Relaxed structures: Ti2CN

A uniaxial stress strained Ti2CN along [0001]. Positive strain is tensile. The atoms and the rest of the lattice relaxed, so that the only stress is the imposed one.

Ti2CN (P-3m1), +0.75% uniaxial strain along [0001], relaxed in PBE (Quantum ESPRESSO):
{"group": "P-3m1", "cell": {"a": 2.986, "c": 5.179}, "sites": [["C", "1b", 0, 0, 0.5], ["N", "1a", 0, 0, 0], ["Ti", "2d", "1/3", "2/3", 0.2537]]}

Ti2CN (P-3m1), +1.5% uniaxial strain along [0001], relaxed in PBE (Quantum ESPRESSO):
{"group": "P-3m1", "cell": {"a": 2.982, "c": 5.217}, "sites": [["C", "1b", 0, 0, 0.5], ["N", "1a", 0, 0, 0], ["Ti", "2d", "1/3", "2/3", 0.2538]]}

Ti2CN (P-3m1), +2.25% uniaxial strain along [0001], relaxed in PBE (Quantum ESPRESSO):
{"group": "P-3m1", "cell": {"a": 2.979, "c": 5.256}, "sites": [["C", "1b", 0, 0, 0.5], ["N", "1a", 0, 0, 0], ["Ti", "2d", "1/3", "2/3", 0.2539]]}

Ti2CN (P-3m1), +2.25% uniaxial strain along [0001], other dimensions held, relaxed in PBE (Quantum ESPRESSO):
{"group": "P-3m1", "cell": {"a": 2.99, "c": 5.256}, "sites": [["C", "1b", 0, 0, 0.5], ["N", "1a", 0, 0, 0], ["Ti", "2d", "1/3", "2/3", 0.254]]}
